Relaxed structures: CdSe

Films of CdSe with (10-10) faces were cut to different thicknesses. Each has the bulk's composition, and bare surfaces. The in-plane lattice was held at the bulk's, and all atoms relaxed.

The (10-10) surface of CdSe (P63mc), 7.6 Å film, relaxed in PBE (VASP):
8
Lattice="4.3874 0 0 0 7.1605 0 0 0 18.0661" pbc="T T F"
Se 2.194 4.473 6.221
Cd 2.194 6.86 7.168
Cd 0 3.761 7.544
Se 0 1.004 7.885
Se 0 4.584 10.181
Cd 0 0.181 10.522
Cd 2.194 3.28 10.898
Se 2.194 0.893 11.845
